Relaxed structures: BaLa2O4

The amount of P in BaLa2O4 was varied, by putting it in place of one O atom (next to 2 Ba and 2 La) in cells of 28 and 14 atoms. In each cell the atoms and the lattice relaxed.

BaLa2O4 (Cmcm), relaxed in HISS:
{"group": "Cmcm", "cell": {"a": 3.614, "b": 11.989, "c": 11.768}, "sites": [["Ba", "4c", 0, 0.113, 0.75], ["La", "8f", 0, 0.3674, 0.573], ["O", "4a", 0, 0, 0], ["O", "4c", 0, 0.4585, 0.75], ["O", "8f", 0, 0.2625, 0.1052]]}

P substituting for O (next to 2 Ba and 2 La) in BaLa2O4 (Cmcm), 6.25% P, spin-polarized, relaxed in r2SCAN:
28
Lattice="-1.8745 6.1049 0 7.2362 -0.0799 0 -3.6181 0.0399 -12.2694" pbc="T T T"
La -3.582 4.53 -11.854
La 0.083 4.463 -11.359
O 1.776 2.79 -11.122
O -1.859 3.031 -11.134
Ba 0.109 1.344 -9.202
Ba 3.555 2.021 -9.202
P -4.171 5.485 -9.202
O -0.119 5.573 -9.202
O 1.776 2.79 -7.282
O -1.859 3.031 -7.27
La 0.083 4.463 -7.045
La 3.654 4.45 -6.55
O -1.827 6.084 -6.025
O 1.704 5.92 -5.757
La 1.779 1.51 -5.155
La -1.786 1.667 -5.177
O 0.002 3.159 -4.851
O 3.613 3.079 -4.685
Ba 1.693 4.707 -3.188
O 5.428 0.448 -3.124
O 1.81 0.488 -3.01
Ba -1.925 4.747 -2.947
O -0.005 3.119 -1.45
O 3.62 3.119 -1.284
La 5.397 1.47 -0.98
La 1.833 1.627 -0.958
O -1.914 5.96 -0.377
O 1.792 6.044 -0.11

P substituting for O (next to 2 Ba and 2 La) in BaLa2O4 (Cmcm), 6.25% P, spin-polarized, relaxed in PBEsol:
28
Lattice="-1.8729 6.0686 0 7.1515 -0.1035 0 -3.5758 0.0518 -12.1025" pbc="T T T"
La -3.522 4.514 -11.654
La 0.124 4.427 -11.193
O 1.741 2.722 -10.966
O -1.831 3.024 -10.956
Ba 0.032 1.277 -9.077
Ba 3.456 1.994 -9.077
P 2.778 5.318 -9.077
O -0.099 5.585 -9.077
O 1.741 2.722 -7.187
O -1.831 3.024 -7.197
La 0.124 4.427 -6.961
La 3.629 4.41 -6.5
O 0.044 0.01 -6.016
O 1.677 5.877 -5.655
La 1.757 1.494 -5.096
La -1.769 1.665 -5.12
O 0.012 3.15 -4.798
O 3.572 3.055 -4.644
Ba 1.655 4.673 -3.167
O 5.378 0.42 -3.089
O 1.802 0.471 -2.962
Ba -1.921 4.725 -2.885
O -0.004 3.107 -1.407
O 3.587 3.099 -1.253
La 5.333 1.442 -0.956
La 1.807 1.613 -0.931
O -1.899 5.929 -0.396
O 3.62 -0.042 -0.035

P substituting for O (next to 2 Ba and 2 La) in BaLa2O4 (Cmcm), 6.25% P, spin-polarized, relaxed in r2SCAN+D3(BJ):
28
Lattice="-1.8595 6.0838 0 7.2049 -0.0714 0 -3.6025 0.0357 -12.1993" pbc="T T T"
La -3.556 4.506 -11.776
La 0.091 4.464 -11.29
O 1.77 2.779 -11.063
O -1.838 3.008 -11.048
Ba 0.06 1.36 -9.149
Ba 3.503 2.001 -9.149
P -4.191 5.453 -9.149
O -0.116 5.586 -9.149
O -1.838 3.008 -7.251
O 1.77 2.779 -7.236
La 0.091 4.464 -7.009
La 3.649 4.434 -6.523
O -1.804 6.06 -6.003
O 1.71 5.909 -5.726
La -1.771 1.652 -5.161
La 1.776 1.512 -5.118
O -0.001 3.163 -4.815
O 3.605 3.072 -4.656
Ba 1.711 4.684 -3.158
O 5.417 0.449 -3.114
O 1.815 0.484 -2.985
Ba -1.892 4.719 -2.942
O 0.003 3.108 -1.444
O 3.602 3.127 -1.284
La 5.378 1.476 -0.982
La 1.832 1.616 -0.939
O -1.893 5.944 -0.373
O 1.799 6.024 -0.096

P substituting for O (next to 2 Ba and 2 La) in BaLa2O4 (Cmcm), 6.25% P, spin-polarized, relaxed in HSE06:
28
Lattice="-1.9019 6.1086 0 7.2323 -0.1136 0 -3.6162 0.0568 -12.2922" pbc="T T T"
La -3.59 4.557 -11.889
La 0.082 4.422 -11.372
O -1.888 3.062 -11.19
O 1.763 2.773 -11.119
Ba 0.192 1.277 -9.219
Ba 3.617 2.047 -9.219
P -4.159 5.517 -9.219
O -0.138 5.502 -9.219
O 1.763 2.773 -7.32
O -1.888 3.062 -7.249
La 0.082 4.422 -7.067
La 3.643 4.444 -6.549
O 0.021 0.003 -6.032
O 1.669 5.901 -5.768
La 1.763 1.492 -5.186
La -1.805 1.695 -5.161
O 0.011 3.131 -4.881
O 3.589 3.06 -4.699
Ba 1.616 4.724 -3.237
O 5.397 0.428 -3.115
O 1.781 0.484 -3.031
Ba -2 4.781 -2.91
O -0.027 3.117 -1.447
O 3.627 3.074 -1.265
La 5.379 1.435 -0.96
La 1.811 1.638 -0.985
O -1.947 5.958 -0.378
O 3.637 -0.053 -0.114

P substituting for O (next to 2 Ba and 2 La) in BaLa2O4 (Cmcm), 6.25% P, spin-polarized, relaxed in HISS:
28
Lattice="-1.8726 6.0867 0 7.2142 -0.0842 0 -3.6071 0.0421 -12.2672" pbc="T T T"
La -3.59 4.519 -11.863
La 0.06 4.442 -11.358
O -1.867 3.026 -11.153
O 1.774 2.795 -11.11
Ba 0.179 1.346 -9.2
Ba 3.597 2.035 -9.2
P -4.07 5.496 -9.2
O -0.128 5.52 -9.2
O 1.774 2.795 -7.291
O -1.867 3.026 -7.248
La 0.06 4.442 -7.043
La 3.624 4.434 -6.538
O -1.835 6.062 -6.003
O 1.693 5.9 -5.764
La 1.768 1.5 -5.154
La -1.788 1.665 -5.164
O 0.005 3.138 -4.855
O 3.592 3.061 -4.68
Ba 1.665 4.695 -3.196
O 5.396 0.441 -3.117
O 1.789 0.483 -3.017
Ba -1.943 4.737 -2.938
O -0.015 3.103 -1.454
O 3.612 3.096 -1.279
La 5.375 1.458 -0.98
La 1.819 1.623 -0.97
O -1.914 5.942 -0.369
O 1.772 6.02 -0.13

P substituting for O (next to 2 Ba and 2 La) in BaLa2O4 (Cmcm), 12.5% P, spin-polarized, relaxed in r2SCAN:
14
Lattice="3.59 0 0 1.795 6.1286 0 0 0 12.8454" pbc="T T T"
La 3.59 4.457 0.435
O 1.795 2.949 1.015
Ba 3.59 2.124 3.211
P 3.59 5.592 3.211
O 1.795 2.949 5.408
La 3.59 4.457 5.987
O 1.795 5.941 6.981
La 1.795 1.544 7.534
O 3.59 3.12 7.931
O 1.795 0.533 9.634
Ba 1.795 4.757 9.634
O 3.59 3.12 11.337
La 1.795 1.544 11.734
O 1.795 5.941 12.288

P substituting for O (next to 2 Ba and 2 La) in BaLa2O4 (Cmcm), 12.5% P, spin-polarized, relaxed in PBEsol:
14
Lattice="3.5572 0 0 1.7786 6.0762 0 0 0 12.6844" pbc="T T T"
La 3.557 4.424 0.434
O 1.779 2.925 1.008
Ba 3.557 2.109 3.171
P 3.557 5.564 3.171
O 1.779 2.925 5.334
La 3.557 4.424 5.908
O 1.779 5.883 6.899
La 1.779 1.531 7.432
O 3.557 3.087 7.829
O 1.779 0.514 9.513
Ba 1.779 4.721 9.513
O 3.557 3.087 11.198
La 1.779 1.531 11.595
O 1.779 5.883 12.128

P substituting for O (next to 2 Ba and 2 La) in BaLa2O4 (Cmcm), 12.5% P, spin-polarized, relaxed in r2SCAN+D3(BJ):
14
Lattice="3.5755 0 0 1.7878 6.1144 0 0 0 12.7683" pbc="T T T"
La 3.576 4.451 0.439
O 1.788 2.937 1.019
Ba 3.576 2.121 3.192
P 3.576 5.588 3.192
O 1.788 2.937 5.365
La 3.576 4.451 5.945
O 1.788 5.926 6.933
La 1.788 1.54 7.484
O 3.576 3.117 7.888
O 1.788 0.529 9.576
Ba 1.788 4.737 9.576
O 3.576 3.117 11.264
La 1.788 1.54 11.668
O 1.788 5.926 12.219
